Relaxed structures: MgYAl4

Films of MgYAl4 with (100) faces were cut to different thicknesses. Each has the bulk's composition, and bare surfaces. Indices refer to the conventional cell of the ordered crystal (Immm). On the hexagonal axes of the simpler crystal in which Mg and Y aren't told apart, (100) is of the type {11-20}. The in-plane lattice was held at the bulk's, and all atoms relaxed.

MgYAl4 (Immm), relaxed in r2SCAN:
{"group": "Immm", "cell": {"a": 4.47, "b": 6.579, "c": 8.106}, "sites": [["Al", "8l", 0, 0.2192, 0.336], ["Mg", "2d", 0, 0.5, 0], ["Y", "2a", 0, 0, 0]]}

MgYAl4 (Immm), relaxed in r2SCAN+rVV10:
{"group": "Immm", "cell": {"a": 4.466, "b": 6.553, "c": 8.095}, "sites": [["Al", "8l", 0, 0.22, 0.336], ["Mg", "2d", 0, 0.5, 0], ["Y", "2a", 0, 0, 0]]}

The (100) surface of MgYAl4 (Immm), 4.5 Å film, relaxed in r2SCAN:
12
Lattice="6.5808 0 0 0 8.1042 0 0 0 15.2373" pbc="T T F"
Mg 0 4.052 6.315
Al 1.906 1.344 6.5
Al 4.675 1.344 6.5
Al 1.906 6.761 6.5
Al 4.675 6.761 6.5
Y 3.29 4.052 6.627
Y 0 0 8.61
Al 1.384 2.708 8.738
Al 5.197 2.708 8.738
Al 1.384 5.396 8.738
Al 5.197 5.396 8.738
Mg 3.29 0 8.922

The (100) surface of MgYAl4 (Immm), 4.5 Å film, relaxed in PBEsol:
12
Lattice="6.4479 0 0 0 8.0966 0 0 0 15.2373" pbc="T T F"
Mg 0 4.048 6.316
Al 1.819 1.355 6.485
Al 4.629 1.355 6.485
Al 1.819 6.742 6.485
Al 4.629 6.742 6.485
Y 3.224 4.048 6.609
Y 0 0 8.628
Al 1.405 2.694 8.753
Al 5.043 2.694 8.753
Al 1.405 5.403 8.753
Al 5.043 5.403 8.753
Mg 3.224 0 8.922

The (100) surface of MgYAl4 (Immm), 4.5 Å film, relaxed in r2SCAN+rVV10:
12
Lattice="6.5534 0 0 0 8.093 0 0 0 15.2373" pbc="T T F"
Mg 0 4.047 6.322
Al 1.888 1.343 6.495
Al 4.666 1.343 6.495
Al 1.888 6.75 6.495
Al 4.666 6.75 6.495
Y 3.277 4.047 6.618
Y 0 0 8.619
Al 1.389 2.703 8.742
Al 5.165 2.703 8.742
Al 1.389 5.39 8.742
Al 5.165 5.39 8.742
Mg 3.277 0 8.916

The (100) surface of MgYAl4 (Immm), 6.7 Å film, relaxed in r2SCAN:
18
Lattice="6.5808 0 0 0 8.1042 0 0 0 17.4747" pbc="T T F"
Al 1.872 1.362 6.45
Al 4.708 1.362 6.45
Mg 0 4.052 6.383
Al 1.872 6.743 6.45
Al 4.708 6.743 6.45
Y 3.29 4.052 6.543
Y 0 0 8.737
Mg 3.29 0 8.737
Al 1.447 2.723 8.737
Al 5.134 2.723 8.737
Al 1.447 5.381 8.737
Al 5.134 5.381 8.737
Y 3.29 4.052 10.932
Al 1.872 1.362 11.025
Al 4.708 1.362 11.025
Al 1.872 6.743 11.025
Al 4.708 6.743 11.025
Mg 0 4.052 11.091

The (100) surface of MgYAl4 (Immm), 6.7 Å film, relaxed in PBEsol:
18
Lattice="6.4479 0 0 0 8.0966 0 0 0 17.4747" pbc="T T F"
Al 1.787 1.372 6.44
Al 4.661 1.372 6.44
Mg 0 4.048 6.373
Al 1.787 6.725 6.44
Al 4.661 6.725 6.44
Y 3.224 4.048 6.528
Y 0 0 8.737
Mg 3.224 0 8.737
Al 1.461 2.716 8.737
Al 4.987 2.716 8.737
Al 1.461 5.38 8.737
Al 4.987 5.38 8.737
Y 3.224 4.048 10.947
Al 1.787 1.372 11.035
Al 4.661 1.372 11.035
Al 1.787 6.725 11.035
Al 4.661 6.725 11.035
Mg 0 4.048 11.101

The (100) surface of MgYAl4 (Immm), 6.7 Å film, relaxed in r2SCAN+rVV10:
18
Lattice="6.5534 0 0 0 8.093 0 0 0 17.4747" pbc="T T F"
Al 1.855 1.361 6.448
Al 4.698 1.361 6.448
Mg 0 4.047 6.385
Al 1.855 6.732 6.448
Al 4.698 6.732 6.448
Y 3.277 4.047 6.539
Y 0 0 8.737
Mg 3.277 0 8.737
Al 1.448 2.719 8.737
Al 5.105 2.719 8.737
Al 1.448 5.374 8.737
Al 5.105 5.374 8.737
Y 3.277 4.047 10.935
Al 1.855 1.361 11.027
Al 4.698 1.361 11.027
Al 1.855 6.732 11.027
Al 4.698 6.732 11.027
Mg 0 4.047 11.09

The (100) surface of MgYAl4 (Immm), 8.9 Å film, relaxed in r2SCAN:
24
Lattice="6.5808 0 0 0 8.1042 0 0 0 19.712" pbc="T T F"
Mg 0 4.052 6.372
Al 1.875 1.355 6.45
Al 4.705 1.355 6.45
Al 1.875 6.749 6.45
Al 4.705 6.749 6.45
Y 3.29 4.052 6.595
Y 0 0 8.703
Mg 3.29 0 8.723
Al 1.426 2.728 8.723
Al 5.155 2.728 8.723
Al 1.426 5.376 8.723
Al 5.155 5.376 8.723
Al 1.865 1.324 10.989
Al 4.716 1.324 10.989
Mg 0 4.052 10.989
Y 3.29 4.052 11.009
Al 1.865 6.781 10.989
Al 4.716 6.781 10.989
Y 0 0 13.117
Mg 3.29 0 13.34
Al 1.415 2.697 13.262
Al 5.166 2.697 13.262
Al 1.415 5.407 13.262
Al 5.166 5.407 13.262

The (100) surface of MgYAl4 (Immm), 8.9 Å film, relaxed in PBEsol:
24
Lattice="6.4479 0 0 0 8.0966 0 0 0 19.712" pbc="T T F"
Al 1.787 1.369 6.434
Al 4.661 1.369 6.434
Mg 0 4.048 6.356
Al 1.787 6.728 6.434
Al 4.661 6.728 6.434
Y 3.224 4.048 6.576
Y 0 0 8.699
Mg 3.224 0 8.713
Al 1.439 2.721 8.723
Al 5.009 2.721 8.723
Al 1.439 5.376 8.723
Al 5.009 5.376 8.723
Al 1.785 1.328 10.989
Al 4.663 1.328 10.989
Mg 0 4.048 10.999
Y 3.224 4.048 11.013
Al 1.785 6.769 10.989
Al 4.663 6.769 10.989
Y 0 0 13.136
Al 1.437 2.68 13.278
Al 5.011 2.68 13.278
Al 1.437 5.417 13.278
Al 5.011 5.417 13.278
Mg 3.224 0 13.356

The (100) surface of MgYAl4 (Immm), 8.9 Å film, relaxed in r2SCAN+rVV10:
24
Lattice="6.5534 0 0 0 8.093 0 0 0 19.712" pbc="T T F"
Al 1.856 1.356 6.447
Al 4.697 1.356 6.447
Mg 0 4.047 6.372
Al 1.856 6.737 6.447
Al 4.697 6.737 6.447
Y 3.277 4.047 6.59
Y 0 0 8.707
Mg 3.277 0 8.72
Al 1.426 2.724 8.723
Al 5.127 2.724 8.723
Al 1.426 5.369 8.723
Al 5.127 5.369 8.723
Al 1.85 1.323 10.989
Al 4.703 1.323 10.989
Mg 0 4.047 10.992
Y 3.277 4.047 11.005
Al 1.85 6.77 10.989
Al 4.703 6.77 10.989
Y 0 0 13.122
Mg 3.277 0 13.34
Al 1.42 2.691 13.265
Al 5.133 2.691 13.265
Al 1.42 5.402 13.265
Al 5.133 5.402 13.265

The (100) surface of MgYAl4 (Immm), 11.2 Å film, relaxed in r2SCAN:
30
Lattice="6.5808 0 0 0 8.1042 0 0 0 21.9494" pbc="T T F"
Mg 0 4.052 6.372
Al 1.898 1.339 6.454
Al 4.683 1.339 6.454
Al 1.898 6.765 6.454
Al 4.683 6.765 6.454
Y 3.29 4.052 6.595
Y 0 0 8.749
Mg 3.29 0 8.728
Al 1.427 2.723 8.715
Al 5.154 2.723 8.715
Al 1.427 5.381 8.715
Al 5.154 5.381 8.715
Al 1.864 1.336 10.975
Al 4.717 1.336 10.975
Mg 0 4.052 10.975
Y 3.29 4.052 10.975
Al 1.864 6.768 10.975
Al 4.717 6.768 10.975
Y 0 0 13.2
Mg 3.29 0 13.221
Al 1.427 2.723 13.234
Al 5.154 2.723 13.234
Al 1.427 5.381 13.234
Al 5.154 5.381 13.234
Y 3.29 4.052 15.354
Al 1.898 1.339 15.495
Al 4.683 1.339 15.495
Al 1.898 6.765 15.495
Al 4.683 6.765 15.495
Mg 0 4.052 15.578

The (100) surface of MgYAl4 (Immm), 11.2 Å film, relaxed in PBEsol:
30
Lattice="6.4479 0 0 0 8.0966 0 0 0 21.9494" pbc="T T F"
Al 1.8 1.356 6.432
Al 4.648 1.356 6.432
Mg 0 4.048 6.358
Al 1.8 6.74 6.432
Al 4.648 6.74 6.432
Y 3.224 4.048 6.567
Y 0 0 8.735
Mg 3.224 0 8.721
Al 1.447 2.718 8.709
Al 5.001 2.718 8.709
Al 1.447 5.378 8.709
Al 5.001 5.378 8.709
Al 1.761 1.345 10.975
Al 4.687 1.345 10.975
Mg 0 4.048 10.975
Y 3.224 4.048 10.975
Al 1.761 6.752 10.975
Al 4.687 6.752 10.975
Y 0 0 13.214
Mg 3.224 0 13.228
Al 1.447 2.718 13.241
Al 5.001 2.718 13.241
Al 1.447 5.378 13.241
Al 5.001 5.378 13.241
Y 3.224 4.048 15.382
Al 1.8 1.356 15.517
Al 4.648 1.356 15.517
Al 1.8 6.74 15.517
Al 4.648 6.74 15.517
Mg 0 4.048 15.592

The (100) surface of MgYAl4 (Immm), 11.2 Å film, relaxed in r2SCAN+rVV10:
30
Lattice="6.5534 0 0 0 8.093 0 0 0 21.9494" pbc="T T F"
Mg 0 4.047 6.373
Al 1.878 1.341 6.451
Al 4.675 1.341 6.451
Al 1.878 6.752 6.451
Al 4.675 6.752 6.451
Y 3.277 4.047 6.592
Mg 3.277 0 8.725
Al 1.427 2.72 8.716
Al 5.126 2.72 8.716
Al 1.427 5.373 8.716
Al 5.126 5.373 8.716
Y 0 0 8.753
Al 1.849 1.335 10.975
Al 4.705 1.335 10.975
Mg 0 4.047 10.975
Y 3.277 4.047 10.975
Al 1.849 6.758 10.975
Al 4.705 6.758 10.975
Y 0 0 13.196
Mg 3.277 0 13.224
Al 1.427 2.72 13.233
Al 5.126 2.72 13.233
Al 1.427 5.373 13.233
Al 5.126 5.373 13.233
Y 3.277 4.047 15.357
Al 1.878 1.341 15.498
Al 4.675 1.341 15.498
Al 1.878 6.752 15.498
Al 4.675 6.752 15.498
Mg 0 4.047 15.576
